Trigonal Nb3Cr3C2N4 from first principles

The starting structure is that of NbN (Fm-3m), with 1/2 of the Nb replaced by Cr and 1/3 of the N replaced by C in one ordered arrangement.

How was it computed?
Our DFT code relaxed the cell in r2SCAN, with our DFT code's soft PAW datasets, plane waves to 500 eV, Gaussian smearing of 0.1 eV. That geometry also served for the hybrid HSE06 (our DFT code).

Computing times, on virtual CPUs of a shared AMD EPYC server
Method | k-points | One run
r2SCAN (our DFT code) | 11×11×2 | 2.1 min on 1 CPU
r2SCAN (VASP) | 11×11×2 | not given
MS-B86bl (VASP) | 11×11×2 | not given
TPSS (VASP) | 11×11×2 | not given
HSE06 (our DFT code) | 10×10×2 | 65 s on 8 CPUs
HSE12s (our DFT code) | 6×6×1 | 74 s on 2 CPUs
PBEsol+DMFT (w2dynamics) | 14×14×4 | not given
One run is the wall time to compute the 12-atom cell from scratch, at fixed geometry with those k-points, plus any analysis of its bands, orbitals and charges, which differs between methods. DMFT's k-points and times are for primitive cells, which can have fewer atoms, and one run covers its bands and all the iterations of its loop.

A machine-learned potential finds that this structure, once disturbed, distorts and gains at least 25 meV per atom. r2SCAN tends to overstate a metal's moments. The formation energy's elemental references include diamond-cubic C. HSE06 tends to make a metal's bands too wide and its moments too large, so a GGA is often nearer to measurement. The density of states is a broadened average over interpolated bands, and can be 20% or more from the value at the Fermi level itself. The spins were started parallel, and another order may lie lower.

Where are the atoms?
The crystal is trigonal (P3m1). Its primitive cell in extended XYZ format, in Å:
12
Lattice="3.0593 0 0 -1.5297 2.6494 0 0 0 14.7995" pbc="T T T"
C 0 1.766 2.372
C 1.53 0.883 4.685
N 0 0 0.003
N 0 0 7.321
N 0 1.766 9.947
N 1.53 0.883 12.48
Cr 1.53 0.883 1.392
Cr 0 0 3.618
Cr 0 1.766 13.757
Nb 0 1.766 5.949
Nb 1.53 0.883 8.672
Nb 0 0 11.203

What does the calculation predict?
Property | r2SCAN | HSE06
Formation energy (eV/atom) | −0.676 | n/a
Spin moment per atom (μB) | 0.58 | 0.59
Volume per atom (Å³) | 10.00 | n/a
Density of states within 0.4 eV of E_F (states/eV per atom) | 0.40 | 0.30

It has no band gap in r2SCAN, and the states at the Fermi level are mainly Nb d and Cr d. It has none in HSE06 either. PBEsol in the program VASP disagrees on the density of states within 0.4 eV of E_F, giving 0.59 states/eV per atom. All-electron PBEsol in the program FLEUR disagrees on the density of states within 0.4 eV of E_F, giving 0.58 states/eV per atom. Local-orbital PBEsol in the program CP2K has no result, as it didn't converge within the allowed steps. Dynamical mean-field theory (PBEsol+DMFT in w2dynamics; U = 5.7 eV and J = 0.7 eV on Cr d; U = 3.1 eV and J = 0.48 eV on Nb d; a static U of 6 eV on N p) describes the paramagnet at 600 K. Such results depend on U and J, and some true Mott insulators stay metals. The paramagnet is a bad metal, in which d electrons of Cr scatter too strongly to form quasiparticles, so it has no mass enhancement. It has unscreened d moments of up to 2.7 μB. These are doubtful, since the loop parted the Cr sites' d counts by 0.3 electrons, which may be an artefact of its fixed density.

What is known of its stability?
At 0 K, the machine-learned potential MACE-MPA-0 finds it unstable, with imaginary vibration at the zone centre (down to 82i cm⁻¹).